Magnetic moments of K2Mn3PdO6 (R-3m)

The starting structure is that of KPd2O3 (R-3m), with the Pd on one of its sites replaced by Mn.

Method
VASP relaxed the atoms and the lattice in PBE+U, with PBE PAW potentials (O, K_sv, Mn_pv, Pd), a 520 eV cutoff, Gaussian smearing of 0.05 eV, U = 3.9 eV on Mn d and 5×5×5 k-points along the computed cell's own vectors. r2SCAN was run once at that geometry, with no U, from the same starting spins. The spins are collinear and spin–orbit coupling is left out, so no moment has an orbital part. An atom's moment is the part within a sphere round it, so the atoms' moments needn't add up to the cell's. In a test, such moments on V to Ni lay typically 0.2 to 0.4 μB from measured ordered moments. In a test, a search of spin orders like the one below ended with antiparallel spins for three in four known antiferromagnets, and with parallel ones for seven in eight ferromagnets.

Computing times, on virtual CPUs of a shared Intel Xeon server
Method | k-points | Work | Runs | Total CPU time
PBE+U (VASP) | 5×5×5 | 1 cell of 12 atoms, relaxed | 12 | 9 h
r2SCAN (VASP) | 5×5×5 | 1 cell of 12 atoms, fixed geometry | 1 | 2.2 h
A total includes any relaxation, mostly from another method's geometry, and further runs for band edges, spin states, other properties or references, whose cells and meshes can differ.

In a metal, r2SCAN tends to overstate moments. The PBE+U formation energy is against the pure elements, each relaxed by the same method but with no U on Mn. It includes the fitted corrections of Wang et al. (2021) that the Materials Project uses: −0.687 eV for each O and −1.668 eV for each Mn. In a test on known compounds, such values lay typically 0.05 eV per atom from measured enthalpies, and over 0.18 in one case of ten. It doesn't show whether the crystal is stable against other compounds.

Structure
The crystal is trigonal (R-3m). Its 12-atom cell in extended XYZ format, in Å:
12
Lattice="3.1616 1.8254 6.0892 -3.1616 1.8254 6.0892 0 -3.6507 6.0892" pbc="T T T"
O -1.374 -0.8 13.059
O 0.002 1.584 13.059
O 1.378 -0.8 13.059
O 1.378 0.789 5.186
O 0.002 -1.595 5.186
O -1.374 0.789 5.186
K 0.002 -0.005 15.246
K 0.002 -0.005 2.999
Mn -1.579 0.907 12.167
Mn 1.583 0.907 12.167
Mn 0.002 1.82 6.078
Pd 0.002 3.645 12.167

Spin moments in μB, in the same order of atoms:
PBE+U: −0.15 −0.15 −0.15 −0.15 −0.15 −0.15 0.00 0.00 3.68 3.68 3.68 −1.15
r2SCAN: 0.01 0.01 0.01 0.01 0.01 0.01 0.00 0.00 3.48 3.48 3.48 0.15

Results
Property | Method and value
Net spin moment of the 12-atom cell | PBE+U gives 9.00 μB, r2SCAN gives 10.86 μB
Formation energy | PBE+U gives −1.551 eV/atom
Volume | PBE+U gives 17.57 Å³ per atom

In PBE+U the state given has antiparallel spins that don't cancel, and no gap or one of under 0.1 eV. Its spins started with sizes of 5 μB on Mn. The crystal was first relaxed from a start with parallel spins, and two other patterns of signs were then tried at that geometry. The first state was taken further. The nearest other had antiparallel spins that cancel, and lay within 1 meV per atom of Mn of it, above or below. So small a difference leaves the true order open. While the symmetry was kept, the lowest of these states had partly filled d levels and no gap. So it was relaxed again with no symmetry, which lets the d orbitals fill otherwise. That lowered it by 13 meV per atom, and gave the structure and values here. The orders weren't compared again. Any distortions of under 0.02 Å were then averaged out. r2SCAN reached another spin state than PBE+U did.